Relaxed structures: Cd2ZnSeTe2

In Cd2ZnSeTe2, every Zn atom was replaced by Be, Mg or Hg. Each began in the structure of Cd2ZnSeTe2, and the atoms and the lattice relaxed within its symmetry.

Cd2ZnSeTe2 (Imm2), relaxed in r2SCAN (our DFT code):
{"group": "Imm2", "cell": {"a": 4.409, "b": 4.444, "c": 18.829}, "sites": [["Cd", "2a", 0, 0, 0.3375], ["Cd", "2a", 0, 0, 0.6538], ["Se", "2b", 0, 0.5, 0.5744], ["Te", "2b", 0, 0.5, 0.2463], ["Te", "2b", 0, 0.5, 0.9305], ["Zn", "2a", 0, 0, 0.0075]]}

Cd2ZnSeTe2 (Imm2), relaxed in optB88-vdW (VASP):
{"group": "Imm2", "cell": {"a": 4.448, "b": 4.478, "c": 18.947}, "sites": [["Cd", "2b", 0, 0.5, 0.3374], ["Cd", "2b", 0, 0.5, 0.6542], ["Se", "2a", 0, 0, 0.5745], ["Te", "2a", 0, 0, 0.2464], ["Te", "2a", 0, 0, 0.93], ["Zn", "2b", 0, 0.5, 0.0073]]}

Cd2ZnSeTe2 (Imm2), relaxed in r2SCAN+D4+SOC (our DFT code):
{"group": "Imm2", "cell": {"a": 4.389, "b": 4.426, "c": 18.754}, "sites": [["Cd", "2b", 0, 0.5, 0.3375], ["Cd", "2b", 0, 0.5, 0.6537], ["Se", "2a", 0, 0, 0.5744], ["Te", "2a", 0, 0, 0.2463], ["Te", "2a", 0, 0, 0.9305], ["Zn", "2b", 0, 0.5, 0.0076]]}

Cd2BeSeTe2 (Imm2), relaxed in optB88-vdW (VASP):
{"group": "Imm2", "cell": {"a": 4.259, "b": 4.315, "c": 18.917}, "sites": [["Be", "2a", 0, 0, 0.007], ["Cd", "2a", 0, 0, 0.3417], ["Cd", "2a", 0, 0, 0.6498], ["Se", "2b", 0, 0.5, 0.5652], ["Te", "2b", 0, 0.5, 0.2468], ["Te", "2b", 0, 0.5, 0.9395]]}

Cd2BeSeTe2 (Imm2), relaxed in r2SCAN+D4+SOC (our DFT code):
{"group": "Imm2", "cell": {"a": 4.222, "b": 4.28, "c": 18.715}, "sites": [["Be", "2a", 0, 0, 0.0072], ["Cd", "2a", 0, 0, 0.3415], ["Cd", "2a", 0, 0, 0.6497], ["Se", "2b", 0, 0.5, 0.5659], ["Te", "2b", 0, 0.5, 0.2467], ["Te", "2b", 0, 0.5, 0.9391]]}

Cd2MgSeTe2 (Imm2), relaxed in optB88-vdW (VASP):
{"group": "Imm2", "cell": {"a": 4.544, "b": 4.556, "c": 18.989}, "sites": [["Cd", "2b", 0, 0.5, 0.3352], ["Cd", "2b", 0, 0.5, 0.6567], ["Mg", "2b", 0, 0.5, 0.0095], ["Se", "2a", 0, 0, 0.5782], ["Te", "2a", 0, 0, 0.2457], ["Te", "2a", 0, 0, 0.9248]]}

Cd2MgSeTe2 (Imm2), relaxed in r2SCAN+D4+SOC (our DFT code):
{"group": "Imm2", "cell": {"a": 4.506, "b": 4.513, "c": 18.817}, "sites": [["Cd", "2b", 0, 0.5, 0.3349], ["Cd", "2b", 0, 0.5, 0.6566], ["Mg", "2b", 0, 0.5, 0.0098], ["Se", "2a", 0, 0, 0.579], ["Te", "2a", 0, 0, 0.2455], ["Te", "2a", 0, 0, 0.9242]]}

Cd2HgSeTe2 (Imm2), relaxed in r2SCAN (our DFT code):
{"group": "Imm2", "cell": {"a": 4.565, "b": 4.566, "c": 19.117}, "sites": [["Cd", "2b", 0, 0.5, 0.3413], ["Cd", "2b", 0, 0.5, 0.667], ["Hg", "2b", 0, 0.5, 0.9928], ["Se", "2a", 0, 0, 0.9153], ["Te", "2a", 0, 0, 0.254], ["Te", "2a", 0, 0, 0.5797]]}

Cd2HgSeTe2 (Imm2), relaxed in optB88-vdW (VASP):
{"group": "Imm2", "cell": {"a": 4.599, "b": 4.607, "c": 19.266}, "sites": [["Cd", "2b", 0, 0.5, 0.3407], ["Cd", "2b", 0, 0.5, 0.6671], ["Hg", "2b", 0, 0.5, 0.9927], ["Se", "2a", 0, 0, 0.915], ["Te", "2a", 0, 0, 0.254], ["Te", "2a", 0, 0, 0.5804]]}

Cd2HgSeTe2 (Imm2), relaxed in r2SCAN+D4+SOC (our DFT code):
{"group": "Imm2", "cell": {"a": 4.54, "b": 4.543, "c": 19.007}, "sites": [["Cd", "2b", 0, 0.5, 0.3332], ["Cd", "2b", 0, 0.5, 0.6584], ["Hg", "2b", 0, 0.5, 0.0073], ["Se", "2a", 0, 0, 0.5842], ["Te", "2a", 0, 0, 0.246], ["Te", "2a", 0, 0, 0.9209]]}
